Relaxed structures: YCuS2

In YCuS2, a fraction x of the S atoms was replaced by Te. Every composition used one cell of 8 atoms with 4 of these sites, and the atoms and the lattice relaxed.

YCuS2 (Cm), relaxed in PBEsol (our DFT code):
{"group": "Cm", "cell": {"a": 6.688, "b": 3.862, "c": 6.036, "beta": 90.01}, "sites": [["Cu", "2a", 0.1666, 0.5, 0.6124], ["S", "2a", 0.1667, 0.5, 0.2366], ["S", "2a", 0.3333, 0, 0.7232], ["Y", "2a", 0.5, 0.5, 0.9981]]}

YCuS2 (started in Cm), relaxed in r2SCAN (our DFT code):
{"group": "P3m1", "cell": {"a": 3.91, "c": 6.116}, "sites": [["Cu", "1c", "2/3", "1/3", 0.6085], ["S", "1a", 0, 0, 0.7271], ["S", "1c", "2/3", "1/3", 0.2346], ["Y", "1b", "1/3", "2/3", 0.0002]]}

YCuS2 (Cm), relaxed in MS-PBEl (VASP):
{"group": "Cm", "cell": {"a": 6.805, "b": 3.93, "c": 6.129, "beta": 90.01}, "sites": [["Cu", "2a", 0.1667, 0.5, 0.3896], ["S", "2a", 0.1666, 0.5, 0.7661], ["S", "2a", 0.3334, 0, 0.2736], ["Y", "2a", 0.4999, 0.5, 0.0002]]}

YCuS2 (Cm), relaxed in HSE12 (our DFT code):
{"group": "Cm", "cell": {"a": 6.807, "b": 3.93, "c": 6.168, "beta": 90.02}, "sites": [["Cu", "2a", 0.3333, 0, 0.6032], ["S", "2a", 0.1667, 0.5, 0.736], ["S", "2a", 0.3334, 0, 0.2296], ["Y", "2a", 0.4999, 0.5, 0.0017]]}

YCuS2 (Cm), relaxed in HSE06 (our DFT code):
{"group": "Cm", "cell": {"a": 6.805, "b": 3.928, "c": 6.159, "beta": 90.01}, "sites": [["Cu", "2a", 0.3333, 0, 0.6046], ["S", "2a", 0.1667, 0.5, 0.7342], ["S", "2a", 0.3334, 0, 0.2302], ["Y", "2a", 0.4999, 0.5, 0.0013]]}

YCuS2 (Cm), relaxed in BLYP (SIESTA):
{"group": "Cm", "cell": {"a": 6.962, "b": 4.021, "c": 6.275, "beta": 90.03}, "sites": [["Cu", "2a", 0.1664, 0.5, 0.6023], ["S", "2a", 0.1668, 0.5, 0.2276], ["S", "2a", 0.3333, 0, 0.7365], ["Y", "2a", 0.0001, 0, 0.0039]]}

YCuTeS (Cm), relaxed in r2SCAN (our DFT code):
{"group": "Cm", "cell": {"a": 14.924, "b": 4.099, "c": 7.165, "beta": 118.62}, "sites": [["Cu", "2a", 0.1767, 0, 0.484], ["Cu", "2a", 0.2134, 0.5, 0.0856], ["S", "2a", 0.1278, 0.5, 0.2906], ["S", "2a", 0.391, 0.5, 0.2248], ["Te", "2a", 0.1476, 0, 0.8191], ["Te", "2a", 0.3718, 0, 0.6981], ["Y", "2a", 0.0028, 0, 0.0153], ["Y", "2a", 0.4986, 0, 0.4787]]}

YCuTeS (Cm), relaxed in MS-PBEl (VASP):
{"group": "Cm", "cell": {"a": 14.919, "b": 4.106, "c": 7.195, "beta": 118.73}, "sites": [["Cu", "2a", 0.1774, 0, 0.4892], ["Cu", "2a", 0.2088, 0.5, 0.0776], ["S", "2a", 0.1291, 0.5, 0.2926], ["S", "2a", 0.3907, 0.5, 0.2236], ["Te", "2a", 0.1492, 0, 0.8202], ["Te", "2a", 0.372, 0, 0.6985], ["Y", "2a", 0.004, 0, 0.0165], ["Y", "2a", 0.4986, 0, 0.478]]}

YCuTeS (Cm), relaxed in HSE12 (our DFT code):
{"group": "Cm", "cell": {"a": 15.054, "b": 4.113, "c": 7.183, "beta": 118.48}, "sites": [["Cu", "2a", 0.1784, 0, 0.8705], ["Cu", "2a", 0.2175, 0.5, 0.3481], ["S", "2a", 0.1223, 0.5, 0.9599], ["S", "2a", 0.3949, 0.5, 0.5603], ["Te", "2a", 0.1448, 0, 0.4724], ["Te", "2a", 0.3721, 0, 0.046], ["Y", "2a", 0.0009, 0, 0.9887], ["Y", "2a", 0.4987, 0, 0.517]]}

YCuTeS (Cm), relaxed in HSE06 (our DFT code):
{"group": "Cm", "cell": {"a": 15.029, "b": 4.111, "c": 7.185, "beta": 118.5}, "sites": [["Cu", "2a", 0.178, 0, 0.4857], ["Cu", "2a", 0.2163, 0.5, 0.0861], ["S", "2a", 0.1235, 0.5, 0.2859], ["S", "2a", 0.3942, 0.5, 0.2286], ["Te", "2a", 0.1453, 0, 0.8171], ["Te", "2a", 0.3722, 0, 0.6989], ["Y", "2a", 0.0015, 0, 0.0138], ["Y", "2a", 0.4986, 0, 0.48]]}

YCuTeS (Cm), relaxed in BLYP (SIESTA):
{"group": "Cm", "cell": {"a": 15.351, "b": 4.222, "c": 7.36, "beta": 118.51}, "sites": [["Cu", "2a", 0.1771, 0, 0.4835], ["Cu", "2a", 0.2196, 0.5, 0.0903], ["S", "2a", 0.1222, 0.5, 0.2824], ["S", "2a", 0.396, 0.5, 0.2319], ["Te", "2a", 0.1432, 0, 0.8164], ["Te", "2a", 0.3739, 0, 0.7001], ["Y", "2a", 0.4981, 0, 0.4793], ["Y", "2a", 0.4996, 0.5, 0.0123]]}

Y2Cu2Te3S (Cm), relaxed in r2SCAN (our DFT code):
{"group": "Cm", "cell": {"a": 15.404, "b": 4.18, "c": 7.26, "beta": 118.09}, "sites": [["Cu", "2a", 0.1863, 0.5, 0.3851], ["Cu", "2a", 0.187, 0, 0.814], ["S", "2a", 0.1278, 0, 0.4593], ["Te", "2a", 0.1507, 0.5, 0.9838], ["Te", "2a", 0.3787, 0.5, 0.553], ["Te", "2a", 0.3788, 0, 0.0421], ["Y", "2a", 0.0086, 0.5, 0.5051], ["Y", "2a", 0.0118, 0, 0.0205]]}

Y2Cu2Te3S (Cm), relaxed in HSE06 (our DFT code):
{"group": "Cm", "cell": {"a": 15.484, "b": 4.19, "c": 7.282, "beta": 117.99}, "sites": [["Cu", "2a", 0.1886, 0.5, 0.3858], ["Cu", "2a", 0.1888, 0, 0.8155], ["S", "2a", 0.1238, 0, 0.4559], ["Te", "2a", 0.1489, 0.5, 0.9821], ["Te", "2a", 0.38, 0, 0.0443], ["Te", "2a", 0.3803, 0.5, 0.5545], ["Y", "2a", 0.008, 0.5, 0.5049], ["Y", "2a", 0.0112, 0, 0.0198]]}

Y2Cu2Te3S (Cm), relaxed in BLYP (SIESTA):
{"group": "Cm", "cell": {"a": 15.844, "b": 4.314, "c": 7.491, "beta": 118.11}, "sites": [["Cu", "2a", 0.1886, 0.5, 0.388], ["Cu", "2a", 0.1886, 0, 0.812], ["S", "2a", 0.1233, 0, 0.4547], ["Te", "2a", 0.146, 0.5, 0.9792], ["Te", "2a", 0.3826, 0, 0.0477], ["Te", "2a", 0.3829, 0.5, 0.5572], ["Y", "2a", 0.0074, 0.5, 0.5047], ["Y", "2a", 0.0101, 0, 0.0194]]}

YCuTe2 (Cm), relaxed in PBEsol (our DFT code):
{"group": "Cm", "cell": {"a": 7.426, "b": 4.293, "c": 6.777, "beta": 90.03}, "sites": [["Cu", "2a", 0.1668, 0.5, 0.6236], ["Te", "2a", 0.1666, 0.5, 0.2417], ["Te", "2a", 0.3333, 0, 0.714], ["Y", "2a", 0.5, 0.5, 0.9911]]}

YCuTe2 (Cm), relaxed in r2SCAN (our DFT code):
{"group": "Cm", "cell": {"a": 7.526, "b": 4.348, "c": 6.896, "beta": 90.02}, "sites": [["Cu", "2a", 0.1667, 0.5, 0.6189], ["Te", "2a", 0.1667, 0.5, 0.2398], ["Te", "2a", 0.3333, 0, 0.7177], ["Y", "2a", 0.5, 0.5, 0.994]]}

YCuTe2 (Cm), relaxed in HSE12 (our DFT code):
{"group": "Cm", "cell": {"a": 7.549, "b": 4.356, "c": 6.954, "beta": 90.02}, "sites": [["Cu", "2a", 0.3333, 0, 0.6132], ["Te", "2a", 0.1666, 0.5, 0.7245], ["Te", "2a", 0.3334, 0, 0.2366], ["Y", "2a", 0.5, 0.5, 0.9961]]}

YCuTe2 (Cm), relaxed in HSE06 (our DFT code):
{"group": "Cm", "cell": {"a": 7.548, "b": 4.356, "c": 6.942, "beta": 90.02}, "sites": [["Cu", "2a", 0.3333, 0, 0.6148], ["Te", "2a", 0.1666, 0.5, 0.7231], ["Te", "2a", 0.3334, 0, 0.237], ["Y", "2a", 0.5, 0.5, 0.9955]]}

YCuTe2 (Cm), relaxed in BLYP (SIESTA):
{"group": "Cm", "cell": {"a": 7.746, "b": 4.475, "c": 7.122, "beta": 90.03}, "sites": [["Cu", "2a", 0.1666, 0.5, 0.6115], ["Te", "2a", 0.1668, 0.5, 0.2324], ["Te", "2a", 0.3333, 0, 0.7285], ["Y", "2a", 0, 0, 0.9979]]}
